Relaxed structures: SrBi2Al2O7

In SrBi2Al2O7, every Al atom was replaced by Sc, Ga or In. Each began in the structure of SrBi2Al2O7, and the atoms and the lattice relaxed within its symmetry.

SrBi2Al2O7 (R32), relaxed in MS-PBEl (VASP):
{"group": "R32", "cell": {"a": 5.489, "c": 23.819}, "sites": [["Al", "6c", 0, 0, 0.4265], ["Bi", "6c", 0, 0, 0.2187], ["O", "3b", 0, 0, 0.5], ["O", "18f", 0.012, 0.3798, 0.0684], ["Sr", "3a", 0, 0, 0]]}

SrBi2Sc2O7 (R32), relaxed in MS-PBEl (VASP):
{"group": "R32", "cell": {"a": 5.814, "c": 24.557}, "sites": [["Bi", "6c", 0, 0, 0.2245], ["O", "3b", 0, 0, 0.5], ["O", "18f", 0.0164, 0.367, 0.9352], ["Sc", "6c", 0, 0, 0.4206], ["Sr", "3a", 0, 0, 0]]}

SrBi2Ga2O7 (R32), unstable to distortion according to a learned potential, relaxed in PBEsol (our DFT code):
{"group": "R32", "cell": {"a": 5.476, "c": 23.827}, "sites": [["Bi", "6c", 0, 0, 0.219], ["Ga", "6c", 0, 0, 0.4232], ["O", "3b", 0, 0, 0.5], ["O", "18f", 0.002, 0.363, 0.9336], ["Sr", "3a", 0, 0, 0]]}

SrBi2In2O7 (R32), unstable to distortion according to a learned potential, relaxed in PBEsol (our DFT code):
{"group": "R32", "cell": {"a": 5.727, "c": 24.373}, "sites": [["Bi", "6c", 0, 0, 0.2234], ["In", "6c", 0, 0, 0.4172], ["O", "3b", 0, 0, 0.5], ["O", "18f", 0.001, 0.3046, 0.2703], ["Sr", "3a", 0, 0, 0]]}

SrBi2In2O7 (R32), unstable to distortion according to a learned potential, relaxed in MS-PBEl (VASP):
{"group": "R32", "cell": {"a": 5.818, "c": 25.301}, "sites": [["Bi", "6c", 0, 0, 0.2265], ["In", "6c", 0, 0, 0.4197], ["O", "3b", 0, 0, 0.5], ["O", "18f", 0.0077, 0.3092, 0.2704], ["Sr", "3a", 0, 0, 0]]}

SrBi2Ga2O7 (R32), held on the lattice of SrBi2Al2O7, relaxed in r2SCAN (our DFT code):
{"group": "R32", "cell": {"a": 5.433, "c": 23.371}, "sites": [["Bi", "6c", 0, 0, 0.217], ["Ga", "6c", 0, 0, 0.4221], ["O", "3b", 0, 0, 0.5], ["O", "18f", 0.0052, 0.3658, 0.9333], ["Sr", "3a", 0, 0, 0]]}

SrBi2Ga2O7 (R32), held on the lattice of SrBi2Al2O7, relaxed in PBEsol (our DFT code):
{"group": "R32", "cell": {"a": 5.418, "c": 23.342}, "sites": [["Bi", "6c", 0, 0, 0.2166], ["Ga", "6c", 0, 0, 0.4218], ["O", "3b", 0, 0, 0.5], ["O", "18f", 0.0058, 0.3625, 0.9335], ["Sr", "3a", 0, 0, 0]]}

SrBi2Ga2O7 (R32), held on the lattice of SrBi2Al2O7, relaxed in MS-PBEl (VASP):
{"group": "R32", "cell": {"a": 5.49, "c": 23.82}, "sites": [["Bi", "6c", 0, 0, 0.2181], ["Ga", "6c", 0, 0, 0.4237], ["O", "3b", 0, 0, 0.5], ["O", "18f", 0.0018, 0.365, 0.9331], ["Sr", "3a", 0, 0, 0]]}
